Relaxed structures: CsBrF2

In CsBrF2, every Cs atom was replaced by K or Rb. Each began in the structure of CsBrF2, and the atoms and the lattice relaxed within its symmetry.

CsBrF2 (R-3m), relaxed in AM05 (VASP):
{"group": "R-3m", "cell": {"a": 4.955, "c": 18.376}, "sites": [["Br", "3b", 0, 0, 0.5], ["Cs", "3a", 0, 0, 0], ["F", "6c", 0, 0, 0.3923]]}

CsBrF2 (R-3m), relaxed in SCAN (GPAW) (doubtful: it relaxed to a cell whose proportions differ from the given one's by over 8%):
{"group": "R-3m", "cell": {"a": 4.977, "c": 16.636}, "sites": [["Br", "3b", 0, 0, 0.5], ["Cs", "3a", 0, 0, 0], ["F", "6c", 0, 0, 0.3816]]}

CsBrF2 (R-3m), relaxed in vdW-DF-cx (SIESTA):
{"group": "R-3m", "cell": {"a": 4.907, "c": 18.011}, "sites": [["Br", "3b", 0, 0, 0.5], ["Cs", "3a", 0, 0, 0], ["F", "6c", 0, 0, 0.3882]]}

KBrF2 (R-3m), relaxed in SCAN (GPAW):
{"group": "R-3m", "cell": {"a": 4.265, "c": 17.566}, "sites": [["Br", "3b", 0, 0, 0.5], ["F", "6c", 0, 0, 0.3874], ["K", "3a", 0, 0, 0]]}

KBrF2 (R-3m), relaxed in vdW-DF-cx (SIESTA):
{"group": "R-3m", "cell": {"a": 4.334, "c": 18.234}, "sites": [["Br", "3b", 0, 0, 0.5], ["F", "6c", 0, 0, 0.3892], ["K", "3a", 0, 0, 0]]}

RbBrF2 (R-3m), relaxed in AM05 (VASP):
{"group": "R-3m", "cell": {"a": 4.635, "c": 18.282}, "sites": [["Br", "3b", 0, 0, 0.5], ["F", "6c", 0, 0, 0.3917], ["Rb", "3a", 0, 0, 0]]}

RbBrF2 (R-3m), relaxed in SCAN (GPAW):
{"group": "R-3m", "cell": {"a": 4.586, "c": 17.185}, "sites": [["Br", "3b", 0, 0, 0.5], ["F", "6c", 0, 0, 0.3852], ["Rb", "3a", 0, 0, 0]]}

RbBrF2 (R-3m), relaxed in vdW-DF-cx (SIESTA):
{"group": "R-3m", "cell": {"a": 4.604, "c": 18.163}, "sites": [["Br", "3b", 0, 0, 0.5], ["F", "6c", 0, 0, 0.389], ["Rb", "3a", 0, 0, 0]]}

RbBrF2 (R-3m), held on the lattice of CsBrF2, relaxed in HSE06 (VASP):
{"group": "R-3m", "cell": {"a": 4.913, "c": 18.463}, "sites": [["Br", "3b", 0, 0, 0.5], ["F", "6c", 0, 0, 0.3934], ["Rb", "3a", 0, 0, 0]]}

RbBrF2 (R-3m), held on the lattice of CsBrF2, relaxed in PBEsol (GPAW):
{"group": "R-3m", "cell": {"a": 4.891, "c": 17.836}, "sites": [["Br", "3b", 0, 0, 0.5], ["F", "6c", 0, 0, 0.3884], ["Rb", "3a", 0, 0, 0]]}

RbBrF2 (R-3m), held on the lattice of CsBrF2, relaxed in r2SCAN (VASP):
{"group": "R-3m", "cell": {"a": 4.967, "c": 17.384}, "sites": [["Br", "3b", 0, 0, 0.5], ["F", "6c", 0, 0, 0.3858], ["Rb", "3a", 0, 0, 0]]}

RbBrF2 (R-3m), held on the lattice of CsBrF2, relaxed in SCAN (GPAW) (doubtful: it relaxed to a cell whose proportions differ from the given one's by over 8%):
{"group": "R-3m", "cell": {"a": 4.977, "c": 16.636}, "sites": [["Br", "3b", 0, 0, 0.5], ["F", "6c", 0, 0, 0.3811], ["Rb", "3a", 0, 0, 0]]}

RbBrF2 (R-3m), held on the lattice of CsBrF2, relaxed in vdW-DF-cx (SIESTA):
{"group": "R-3m", "cell": {"a": 4.907, "c": 18.008}, "sites": [["Br", "3b", 0, 0, 0.5], ["F", "6c", 0, 0, 0.3876], ["Rb", "3a", 0, 0, 0]]}
